Relaxed structures: FeCoPdNi

One point defect at a time was put into FeCoPdNi: Ni vacancy; Pd vacancy; Co-on-Pd antisite. The perfect cell has 32 atoms. Its lattice was held, and the atoms relaxed.

FeCoPdNi (P4mm), spin-polarized, relaxed in PBEsol:
{"group": "P4mm", "cell": {"a": 2.558, "c": 7.218}, "sites": [["Co", "1a", 0, 0, 0.5164], ["Fe", "1a", 0, 0, 0.9841], ["Ni", "1b", 0.5, 0.5, 0.747], ["Pd", "1b", 0.5, 0.5, 0.2526]]}

A neutral Ni vacancy in FeCoPdNi (P4mm), 32-atom cell, spin-polarized, relaxed in PBEsol:
{"group": "I4mm", "cell": {"a": 7.235, "c": 14.437}, "sites": [["Co", "8d", 0, 0.2394, 0.2372], ["Co", "8d", 0, 0.2447, 0.7424], ["Fe", "8d", 0, 0.2464, 0.0129], ["Fe", "8d", 0, 0.2529, 0.5067], ["Ni", "2a", 0, 0, 0.624], ["Ni", "4b", 0, 0.5, 0.1297], ["Ni", "8c", 0.2435, 0.2435, 0.6265], ["Pd", "2a", 0, 0, 0.3724], ["Pd", "2a", 0, 0, 0.8775], ["Pd", "4b", 0, 0.5, 0.3695], ["Pd", "8c", 0.2497, 0.2497, 0.8745]]}

A neutral Pd vacancy in FeCoPdNi (P4mm), 32-atom cell, spin-polarized, relaxed in PBEsol:
{"group": "I4mm", "cell": {"a": 7.235, "c": 14.437}, "sites": [["Co", "8d", 0, 0.2461, 0.2413], ["Co", "8d", 0, 0.2489, 0.7432], ["Fe", "8d", 0, 0.2488, 0.5081], ["Fe", "8d", 0, 0.251, 0.0066], ["Ni", "2a", 0, 0, 0.1249], ["Ni", "2a", 0, 0, 0.6261], ["Ni", "4b", 0, 0.5, 0.1275], ["Ni", "8c", 0.2492, 0.2492, 0.6267], ["Pd", "2a", 0, 0, 0.8747], ["Pd", "4b", 0, 0.5, 0.3728], ["Pd", "8c", 0.2346, 0.2346, 0.3741]]}

A neutral Co-on-Pd antisite in FeCoPdNi (P4mm), 32-atom cell, spin-polarized, relaxed in PBEsol:
{"group": "I4mm", "cell": {"a": 7.235, "c": 14.437}, "sites": [["Co", "2a", 0, 0, 0.3661], ["Co", "8d", 0, 0.243, 0.2434], ["Co", "8d", 0, 0.2482, 0.7428], ["Fe", "8d", 0, 0.2453, 0.5066], ["Fe", "8d", 0, 0.2522, 0.0079], ["Ni", "2a", 0, 0, 0.1252], ["Ni", "2a", 0, 0, 0.6276], ["Ni", "4b", 0, 0.5, 0.1273], ["Ni", "8c", 0.2495, 0.2495, 0.6267], ["Pd", "2a", 0, 0, 0.8751], ["Pd", "4b", 0, 0.5, 0.373], ["Pd", "8c", 0.2451, 0.2451, 0.3741]]}
